RbKCd2Sb2 (P-3m1)

This crystal was modelled from RbKCd2P2 (P-3m1) by replacing P by Sb.

Structure relaxed by r2SCAN in the program VASP. Also run on that structure: the hybrid HSE06 (VASP). Relaxed separately: PBEsol (VASP) and the machine-learned potential PET-OMAD-S.

Computing times, on virtual CPUs of a shared Intel Xeon server
Method | k-points | One run
r2SCAN (VASP) | 7×7×3 | not given
r2SCAN (GPAW) | 7×7×3 | 3.8 min on 4 CPUs
PBEsol (VASP) | 7×7×3 | not given
rSCAN (VASP) | 7×7×3 | not given
HSE06 (VASP) | 4×4×2 | not given
HSE12 (VASP) | 4×4×2 | not given
PET-OMAD-S | n/a | under 1 s on 1 CPU
One run is the wall time to compute the 6-atom cell from scratch, at fixed geometry with those k-points, plus any analysis of its bands, orbitals and charges, which differs between methods.

Spin-orbit coupling is left out of the properties listed below, though the crystal holds Sb.

data_RbKCd2Sb2
_symmetry_space_group_name_H-M 'P-3m1'
_symmetry_Int_Tables_number 164
_cell_length_a 4.841
_cell_length_b 4.841
_cell_length_c 10.638
_cell_angle_alpha 90
_cell_angle_beta 90
_cell_angle_gamma 120
loop_
_atom_site_label
_atom_site_fract_x
_atom_site_fract_y
_atom_site_fract_z
Sb1 0.6667 0.3333 0.2581
K1 0 0 0.5
Rb1 0 0 0
Cd1 0.3333 0.6667 0.2628

Property | Method and value
Band gap (eV) | r2SCAN gives 0.47, HSE06 gives 0.74, PBEsol gives 0.11
Formation energy (eV/atom) | r2SCAN gives −0.517, PBEsol gives −0.363, PET-OMAD-S gives −0.373
Volume per atom (Å³) | r2SCAN gives 35.99, PBEsol gives 34.95, PET-OMAD-S gives 35.07
Bulk modulus (GPa) | PBEsol gives 24, PET-OMAD-S gives 23
Harmonic-mean electron mass (m_e) | r2SCAN gives 0.042
Harmonic-mean hole mass (m_e) | r2SCAN gives 0.08
Shear modulus (GPa) | PBEsol gives 16, PET-OMAD-S gives 15
Debye temperature from elasticity (K) | PBEsol gives 185, PET-OMAD-S gives 182

In r2SCAN the gap is direct; the valence edge is mainly Sb p; the conduction edge is mainly Cd s and Sb s.

At 0 K, r2SCAN finds no imaginary vibration at the zone centre, though PBEsol finds it unstable, with imaginary vibration at the zone centre (down to 34i cm⁻¹).